Computed properties of Ba2PbNb2O8 (R-3m)

This crystal was modelled from Ba3Nb2O8 (R-3m) by replacing 33.3% of the Ba by Pb in an ordered pattern.

How was it computed?
HSE06: hybrid DFT (VASP), gave the structure
r2SCAN: meta-GGA DFT (VASP), relaxed for itself
MACE-MPA-0: machine-learned potential, relaxed for itself

Computing times, on virtual CPUs of a shared AMD EPYC server
Method | k-points | One run
HSE06 (VASP) | 3×3×3 | 10 min on 16 CPUs
r2SCAN (VASP) | 5×5×5 | 4.1 min on 2 CPUs
sX-LDA (VASP) | 3×3×3 | 11 min on 16 CPUs
MACE-MPA-0 | n/a | under 1 s on 1 CPU
One run is the wall time to compute the 13-atom cell from scratch, at fixed geometry with those k-points, plus any analysis of its bands, orbitals and charges, which differs between methods. Semilocal runs correct the energies, forces and stresses of HSE06 (VASP) for a coarse k-mesh, and a single run's time leaves them out.

A machine-learned potential finds that this structure, once disturbed, distorts and gains at least 22 meV per atom. Spin-orbit coupling is left out of the properties listed below, though the crystal holds Pb. The HSE06 k-mesh is coarse, which can put its gap about 0.05 eV off.

Where are the atoms?
Trigonal, R-3m (No. 166, hexagonal axes), with a = 6.081 Å, c = 20.870 Å
O 6c (0, 0, 0.3155), 18h (0.1673, 0.3345, 0.0975)
Nb 6c (0, 0, 0.4019)
Pb 3a (0, 0, 0)
Ba 6c (0, 0, 0.1962)

Nb has 4 O at 1.80 to 1.85 Å; Pb has 6 O at 2.69 Å.

What does the calculation predict?
Property | Method and value
Band gap (eV) | HSE06 gives 4.57, r2SCAN gives 3.76
Formation energy (eV/atom) | HSE06 gives −2.684, r2SCAN gives −2.840, MACE-MPA-0 gives −2.663
Volume per atom (Å³) | HSE06 gives 17.14, r2SCAN gives 17.07, MACE-MPA-0 gives 17.97
Harmonic-mean electron mass (m_e) | r2SCAN gives 0.850
Harmonic-mean hole mass (m_e) | r2SCAN gives 1.01

In HSE06 the gap is indirect. mBJ in the program VASP has no result, as it failed a test of convergence.

What is known of its stability?
At 0 K, MACE-MPA-0 finds it unstable against strain.